Trigonal Cd2Mn5Te7 from first principles

This crystal was modelled from Cd2Zn5Te7 (R3m; itself made from ZnTe by substitution) by replacing Zn by Mn.

How was it computed?
r2SCAN: meta-GGA DFT, gave the structure
HSE06: hybrid DFT, at the r2SCAN geometry

Computing times, on virtual CPUs of a shared Intel Xeon server
Method | k-points | One run
r2SCAN | 8×8×8 | 5.7 min on 16 CPUs
HSE06 | 5×5×5 | 4.2 min on 16 CPUs
PBEsol+DMFT (w2dynamics) | 8×8×8 | not given
One run is the wall time to compute the 14-atom cell from scratch, at fixed geometry with those k-points, plus any analysis of its bands, orbitals and charges, which differs between methods. DMFT's k-points and times are for primitive cells, which can have fewer atoms, and one run covers its bands and all the iterations of its loop.

Spin-orbit coupling is left out of the properties listed below, though the crystal holds Te. The formation energy's elemental references include antiferromagnetic fcc Mn. Bulk Cd2Mn5Te7 was computed with parallel spins. At its relaxed geometry under PBEsol, the lower of two antiparallel starts ends about 165 meV per magnetic atom lower, so the moment, gap and stability given are not the ground state's.

Where are the atoms?
The crystal is trigonal (R3m). Its primitive cell in fractional coordinates:
a, b, c = 4.55, 4.55, 26.01 Å; α, β, γ = 95.02°, 90°, 60°
Mn 0.642 0.7159 0.0739
Mn 0.9285 0.1431 0.2146
Mn 0.2148 0.5705 0.3557
Mn 0.7852 0.4296 0.6445
Mn 0.0716 0.8567 0.7851
Cd 0.5004 0.9992 0.4988
Cd 0.3573 0.2854 0.9282
Te 0.9641 0.0719 0.1078
Te 0.2503 0.4993 0.249
Te 0.5369 0.9261 0.3892
Te 0.8205 0.359 0.5385
Te 0.1072 0.7856 0.6784
Te 0.3938 0.2124 0.8185
Te 0.6774 0.6453 0.9679

What does the calculation predict?
Band gap (eV): r2SCAN gives 0.95, HSE06 gives 1.68
Formation energy (eV/atom): r2SCAN gives −0.559
Spin moment per atom (μB): r2SCAN gives 1.79, HSE06 gives 1.79
Volume per atom (Å³): r2SCAN gives 33.14

In r2SCAN the valence edge is mainly Te p; the conduction edge is mainly Mn d and Mn p. PBEsol in a DFT program disagrees on the formation energy, giving 0.001 eV/atom. The machine-learned potential MACE-MPA-0 disagrees on the formation energy, giving −0.237 eV/atom. Dynamical mean-field theory (PBEsol+DMFT in w2dynamics; U = 6 eV and J = 0.76 eV on Mn d; a static U of 2 eV on Te p) describes the paramagnet at 600 K. Such results depend on U and J, and a gap is typically 0.6 eV off. The paramagnet is an insulator, whose gap is set by a wide band with few states. It has a gap of about 1.5 eV and unscreened d moments of up to 4.8 μB.

What is known of its stability?
At 0 K, the machine-learned potential MACE-MPA-0 finds no imaginary vibration in a supercell of 56 atoms.